Tetragonal La4Pd3PtGe4N4 from first principles

This crystal was derived from LaPdGeN (P4/nmm) by replacing 25% of the Pd by Pt in an ordered pattern.

How was it computed?
PBEsol: plane-wave DFT (VASP), gave the structure
PET-OMat-S: machine-learned potential, relaxed for itself

Computing times, on virtual CPUs of a shared Intel Xeon server
Method | k-points | One run
PBEsol (VASP) | 6×6×6 | not given
PET-OMat-S | n/a | under 1 s on 1 CPU
PBEsol+DMFT (w2dynamics) | 6×6×6 | 17 min on 8 CPUs
One run is the wall time to compute the 16-atom cell from scratch, at fixed geometry with those k-points, plus any analysis of its bands, orbitals and charges, which differs between methods. DMFT's k-points and times are for primitive cells, which can have fewer atoms, and one run covers its bands and all the iterations of its loop.

The density of states is a broadened average over interpolated bands, and can be 20% or more from the value at the Fermi level itself. The k-mesh alone can make changes of about 3% in the density of states, so its trend here is hardly resolved.

What does the calculation predict?
Property | Method and value
Formation energy (eV/atom) | PBEsol gives −1.020, PET-OMat-S gives −0.968
Volume per atom (Å³) | PBEsol gives 17.13, PET-OMat-S gives 17.81
Bulk modulus (GPa) | PET-OMat-S gives 118
Density of states within 0.4 eV of E_F (states/eV per atom) | PBEsol gives 0.37

It has no band gap in PBEsol. Dynamical mean-field theory (PBEsol+DMFT in w2dynamics; U = 5.2 eV and J = 0.7 eV on Pd d; a static U of 6 eV on N p; no 4f states) describes the paramagnet at 600 K. Such results depend on U and J, and some true Mott insulators stay metals. The paramagnet is a Fermi liquid. It has a mass enhancement of 1.0 and no large unscreened d moment.

What is known of its stability?
At 0 K, PET-OMat-S finds no imaginary vibration in a supercell of 64 atoms.

Where are the atoms?
The crystal is tetragonal (I-42m). Its primitive cell in POSCAR format:
La4Pd3PtGe4N4
1.0
-3.9396 3.9396 0
-3.9396 -3.9396 0
3.9396 0 8.831
N Ge Pt Pd La
4 4 1 3 4
Direct
0.0551 0.0551 0.6186
0.5635 0.5635 0.6186
0.4365 0.9449 0.3814
0.9449 0.4365 0.3814
0.1669 0.1669 0.8318
0.6649 0.6649 0.8318
0.3351 0.8331 0.1682
0.8331 0.3351 0.1682
0 0 0
0.5 0.5 0
0 0.5 0
0.5 0 0
0.9274 0.9274 0.3529
0.4254 0.4254 0.3529
0.5746 0.0726 0.6471
0.0726 0.5746 0.6471